Computed properties of PbSi2C2Sn (Cm)

PbSi2C2Sn was modelled from GeSi2C2Sn (Cm; itself made from SiC by substitution) by replacing Ge by Pb.

Structure relaxed by PBEsol in the program VASP. Relaxed separately: the machine-learned potential PET-OMAD-S.

Computing times, on virtual CPUs of a shared server
Method | k-points | One run
PBEsol (VASP) | 9×5×9 | 2.9 min on 6 CPUs
PET-OMAD-S | n/a | under 1 s on 1 CPU
One run is the wall time to compute the 12-atom cell from scratch, at fixed geometry with those k-points, plus any analysis of its bands, orbitals and charges, which differs between methods.

An atom moved by 1.1 Å as the cell relaxed, so its bonds may not be those that it was built with. The cell's proportions changed by 52% as it relaxed. A machine-learned potential finds that this structure, once disturbed, distorts and gains at least 28 meV per atom. The density of states is a broadened average over interpolated bands, and can be 20% or more from the value at the Fermi level itself. The orbitals' densities at the program's own Fermi level add up to more than the PBEsol density of states. Two such values in three are over 10% too low, and some by half. The formation energy's elemental references include diamond-cubic C. The k-mesh alone can make changes of about 3% in the density of states, so its trend here is hardly resolved.

The crystal is monoclinic, Cm (No. 8), with a = 21.053 Å, b = 3.229 Å, c = 6.358 Å, β = 90.9°. Its sites are C 2a (0.9691, 0, 0.044), 2a (0.9738, 0, 0.506), 2a (0.3662, 0, 0.275), 2a (0.3438, 0, 0.770); Si 2a (0.3076, 0, 0.038), 2a (0.3060, 0, 0.500), 2a (0.9176, 0, 0.273), 2a (0.5238, 0, 0.497); Pb 2a (0.6342, 0, 0.739), 2a (0.7080, 0, 0.259); Sn 2a (0.9131, 0, 0.773), 2a (0.5368, 0, 0.075).

At 0 K, PET-OMAD-S finds almost no stiffness against one strain. In PBEsol it is unstable against its elements.

Method | Formation energy (eV/atom) | Volume per atom (Å³) | Density of states within 0.4 eV of E_F (states/eV per atom)
PBEsol | 0.398 | 18.01 | 0.19
PET-OMAD-S | 0.397 | 18.09 | n/a

It has no band gap in PBEsol. With 11×6×11 k-points in place of 9×5×9, PBEsol gives a density of states within 0.4 eV of E_F of 0.16 states/eV per atom.